Crystal record: Mn3Cu3O8 (R-3m)

The starting structure is Materials Project mp-33737.

Method
VASP relaxed the atoms and the lattice in PBE+U, with PBE PAW potentials (O, Mn_pv, Cu), a 520 eV cutoff, Gaussian smearing of 0.05 eV, U = 3.9 eV on Mn d and 5×5×5 k-points along the computed cell's own vectors. r2SCAN was run once at that geometry, with no U, from the same starting spins. The spins are collinear and spin–orbit coupling is left out, so no moment has an orbital part. An atom's moment is the part within a sphere round it, so the atoms' moments needn't add up to the cell's. In a test, such moments on V to Ni lay typically 0.2 to 0.4 μB from measured ordered moments. In a test, a search of spin orders like the one below ended with antiparallel spins for three in four known antiferromagnets, and with parallel ones for seven in eight ferromagnets.

Computing times, on virtual CPUs of a shared server
Method | k-points | Work | Runs | Total CPU time
PBE+U (VASP) | 5×5×5 | 1 cell of 14 atoms, relaxed | 6 | 6.2 h
r2SCAN (VASP) | 5×5×5 | 1 cell of 14 atoms, fixed geometry | 1 | 24 min
A total includes any relaxation, mostly from another method's geometry, and further runs for band edges, spin states, other properties or references, whose cells and meshes can differ.

In a metal, r2SCAN tends to overstate moments. The PBE+U formation energy is against the pure elements, each relaxed by the same method but with no U on Mn. It includes the fitted corrections of Wang et al. (2021) that the Materials Project uses: −0.687 eV for each O and −1.668 eV for each Mn. In a test on known compounds, such values lay typically 0.05 eV per atom from measured enthalpies, and over 0.18 in one case of ten. It doesn't show whether the crystal is stable against other compounds.

Results
Property | Method and value
Net spin moment of the 14-atom cell | PBE+U gives 10.86 μB, r2SCAN gives 10.54 μB
Formation energy | PBE+U gives −1.476 eV/atom
Volume | PBE+U gives 10.74 Å³ per atom

In PBE+U the state given has parallel spins, and no gap or one of under 0.1 eV. Its spins started with sizes of 5 μB on Mn and 1 μB on Cu. The crystal was first relaxed from a start with parallel spins, and two other patterns of signs were then tried at that geometry. The first state is the one given. The nearest other had antiparallel spins that don't cancel, with a net moment of 1.45 μB for this cell, and lay 8 meV per atom of Cu or Mn above it. So small a difference leaves the true order open. The relaxation kept the symmetry of the atoms and their starting spins. Any distortions of under 0.02 Å were then averaged out.

Structure
The crystal is trigonal, R-3m (No. 166, hexagonal axes), with a = 5.991 Å, c = 14.517 Å. These and the sites are of the conventional cell, and the computed one has 14 atoms.

Element | Site | Position | Spin moment in PBE+U (μB) | Spin moment in r2SCAN (μB)
O | 6c | 0, 0, 0.2584 | −0.15 | −0.08
O | 18h | 0.1808, 0.3616, 0.0741 | −0.03 | 0.04
Mn | 9e | 0, 1/2, 0 | 3.68 | 3.32
Cu | 6c | 0, 0, 0.1225 | −0.29 | −0.22
Cu | 3b | 0, 0, 1/2 | 0.66 | 0.70